Computed properties of Ba8SiGeBr8 (P-1)

This crystal was built from Ba4SiCl4 (C2/m) by replacing Cl by Br, then replacing 50% of the Si by Ge in an ordered pattern.

How was it computed?
We optimised the atoms and lattice with plane-wave HSE06 in VASP, keeping the symmetry. For comparison we relaxed it with r2SCAN (VASP) and the machine-learned potential PET-OMAD-S.

Computing times, on virtual CPUs of a shared Intel Xeon server
Method | k-points | One run
HSE06 (VASP) | 2×2×2 | 13 min on 16 CPUs
r2SCAN (VASP) | 3×2×2 | 6.1 min on 12 CPUs
LAK (VASP) | 3×2×2 | 16 min on 4 CPUs
r2SCANh (VASP) | 2×1×1 | 3.7 min on 4 CPUs
PET-OMAD-S | n/a | under 1 s on 1 CPU
One run is the wall time to compute the 18-atom cell from scratch, at fixed geometry with those k-points, plus any analysis of its bands, orbitals and charges, which differs between methods. Semilocal runs correct the energies, forces and stresses of HSE06 (VASP) for a coarse k-mesh, and a single run's time leaves them out.

The formation energy's elemental references include the Br2 molecule. The HSE06 k-mesh is coarse, which can put its gap about 0.1 eV off.

Where are the atoms?
data_Ba8SiGeBr8
_symmetry_space_group_name_H-M 'P-1'
_symmetry_Int_Tables_number 2
_cell_length_a 8.493
_cell_length_b 9.677
_cell_length_c 10.625
_cell_angle_alpha 103.19
_cell_angle_beta 97.25
_cell_angle_gamma 106.54
loop_
_atom_site_label
_atom_site_fract_x
_atom_site_fract_y
_atom_site_fract_z
Ge1 0 0 0
Si1 0 0.5 0
Br1 0.5963 0.6954 0.1856
Br2 0.5964 0.1958 0.1857
Br3 0.1445 0.8857 0.3982
Br4 0.1445 0.3859 0.3985
Ba1 0.8843 0.0407 0.2776
Ba2 0.1153 0.4596 0.7233
Ba3 0.2628 0.8414 0.1057
Ba4 0.2627 0.3429 0.1059

What is known of its stability?
At 0 K, PET-OMAD-S finds no imaginary vibration in a supercell of 36 atoms.

What does the calculation predict?
Band gap (eV): HSE06 gives 0.94, r2SCAN gives 0.58
Formation energy (eV/atom): HSE06 gives −1.851, r2SCAN gives −1.968, PET-OMAD-S gives −1.709
Volume per atom (Å³): HSE06 gives 44.32, r2SCAN gives 43.92, PET-OMAD-S gives 42.47
Bulk modulus (GPa): PET-OMAD-S gives 12

In HSE06 the valence edge is mainly Ge p, Si p and Ba d; the conduction edge is mainly Ba d. PBEsol in the program VASP disagrees on the band gap, giving 0.27 eV.